Relaxed structures: Hf2TiN3

Films of Hf2TiN3 with (100) faces were cut to different thicknesses. Each has the bulk's composition, and bare surfaces. Indices refer to the conventional cell of the ordered crystal (P21/m). On the cubic axes of the simpler crystal in which Ti and Hf aren't told apart, (100) is of the type {211}. The in-plane lattice was held at the bulk's, and all atoms relaxed.

The (100) surface of Hf2TiN3 (P21/m), 5.4 Å film, relaxed in r2SCAN:
12
Lattice="3.1507 0 0 0 7.6809 0 0 0 17.4785" pbc="T T F"
Hf 0.788 2.543 6.686
N 0.788 6.339 6.704
Hf 2.363 7.468 7.294
N 2.363 3.743 7.47
Ti 0.788 5.059 8.121
N 0.788 1.293 8.301
N 2.363 6.351 9.178
Ti 2.363 2.585 9.358
N 0.788 3.902 10.009
Hf 0.788 0.177 10.184
N 2.363 1.305 10.774
Hf 2.363 5.101 10.793

The (100) surface of Hf2TiN3 (P21/m), 5.4 Å film, relaxed in PBEsol:
12
Lattice="3.1307 0 0 0 7.6359 0 0 0 17.4785" pbc="T T F"
Hf 0.783 2.544 6.687
N 0.783 6.294 6.708
Hf 2.348 7.419 7.324
N 2.348 3.736 7.466
Ti 0.783 5.03 8.146
N 0.783 1.294 8.298
N 2.348 6.306 9.181
Ti 2.348 2.57 9.332
N 0.783 3.864 10.012
Hf 0.783 0.18 10.154
N 2.348 1.305 10.77
Hf 2.348 5.055 10.792

The (100) surface of Hf2TiN3 (P21/m), 10.8 Å film, relaxed in r2SCAN:
24
Lattice="3.1507 0 0 0 7.6809 0 0 0 22.886" pbc="T T F"
Hf 0.788 2.594 6.665
N 0.788 6.305 6.714
Hf 2.363 7.454 7.209
N 2.363 3.793 7.463
Ti 0.788 5.031 8.199
N 0.788 1.295 8.265
N 2.363 6.38 9.145
Ti 2.363 2.55 9.225
Hf 0.788 0.049 10.016
N 0.788 3.825 10.053
N 2.363 1.244 11.021
Hf 2.363 5.08 10.988
Hf 0.788 2.546 11.898
N 0.788 6.382 11.865
N 2.363 3.801 12.833
Hf 2.363 7.577 12.87
N 0.788 1.246 13.741
Ti 0.788 5.076 13.661
N 2.363 6.332 14.621
Ti 2.363 2.595 14.687
N 0.788 3.833 15.423
Hf 0.788 0.172 15.677
N 2.363 1.321 16.172
Hf 2.363 5.032 16.221

The (100) surface of Hf2TiN3 (P21/m), 10.8 Å film, relaxed in PBEsol:
24
Lattice="3.1307 0 0 0 7.6359 0 0 0 22.886" pbc="T T F"
Hf 0.783 2.593 6.689
N 0.783 6.259 6.732
Hf 2.348 7.409 7.259
N 2.348 3.78 7.483
Ti 0.783 5.004 8.236
N 0.783 1.291 8.279
N 2.348 6.328 9.148
Ti 2.348 2.535 9.234
Hf 0.783 0.043 10.03
N 0.783 3.79 10.054
N 2.348 1.245 11.016
Hf 2.348 5.049 10.987
Hf 0.783 2.533 11.899
N 0.783 6.337 11.87
N 2.348 3.792 12.832
Hf 2.348 7.539 12.856
N 0.783 1.254 13.738
Ti 0.783 5.047 13.652
N 2.348 6.29 14.607
Ti 2.348 2.577 14.65
N 0.783 3.801 15.403
Hf 0.783 0.173 15.627
N 2.348 1.323 16.154
Hf 2.348 4.989 16.197

The (100) surface of Hf2TiN3 (P21/m), 16.2 Å film, relaxed in r2SCAN:
36
Lattice="3.1507 0 0 0 7.6809 0 0 0 28.2935" pbc="T T F"
Hf 0.788 2.596 6.65
N 0.788 6.304 6.686
Hf 2.363 7.455 7.181
N 2.363 3.796 7.444
N 0.788 1.291 8.239
Ti 0.788 5.037 8.171
N 2.363 6.382 9.126
Ti 2.363 2.554 9.221
Hf 0.788 0.047 9.981
N 0.788 3.826 10.038
N 2.363 1.249 10.978
Hf 2.363 5.07 10.959
Hf 0.788 2.545 11.904
N 0.788 6.361 11.863
N 2.363 3.84 12.806
Hf 2.363 7.617 12.796
N 0.788 1.268 13.716
Ti 0.788 5.006 13.729
Ti 2.363 2.602 14.564
N 2.363 6.34 14.578
N 0.788 3.768 15.488
Hf 0.788 7.672 15.497
N 2.363 1.247 16.43
Hf 2.363 5.063 16.389
Hf 0.788 2.538 17.334
N 0.788 6.359 17.316
N 2.363 3.781 18.255
Hf 2.363 7.561 18.312
Ti 0.788 5.054 19.073
N 0.788 1.226 19.167
Ti 2.363 2.571 20.123
N 2.363 6.317 20.055
N 0.788 3.812 20.849
Hf 0.788 0.153 21.113
N 2.363 1.304 21.608
Hf 2.363 5.012 21.643

The (100) surface of Hf2TiN3 (P21/m), 16.2 Å film, relaxed in PBEsol:
36
Lattice="3.1307 0 0 0 7.6359 0 0 0 28.2935" pbc="T T F"
Hf 0.783 2.603 6.694
N 0.783 6.263 6.72
Hf 2.348 7.412 7.248
N 2.348 3.789 7.482
Ti 0.783 5.019 8.234
N 0.783 1.295 8.273
N 2.348 6.335 9.145
Ti 2.348 2.547 9.244
Hf 0.783 0.041 10.018
N 0.783 3.794 10.058
N 2.348 1.257 10.99
Hf 2.348 5.044 10.98
Hf 0.783 2.537 11.92
N 0.783 6.323 11.886
N 2.348 3.82 12.835
Hf 2.348 7.581 12.809
N 0.783 1.277 13.722
Ti 0.783 5 13.72
Ti 2.348 2.563 14.574
N 2.348 6.287 14.572
N 0.783 3.743 15.459
Hf 0.783 7.618 15.484
N 2.348 1.241 16.408
Hf 2.348 5.026 16.373
Hf 0.783 2.519 17.313
N 0.783 6.306 17.304
N 2.348 3.77 18.235
Hf 2.348 7.522 18.276
Ti 0.783 5.016 19.049
N 0.783 1.229 19.148
N 2.348 6.268 20.02
Ti 2.348 2.544 20.059
N 0.783 3.775 20.812
Hf 0.783 0.151 21.045
N 2.348 1.3 21.573
Hf 2.348 4.961 21.6
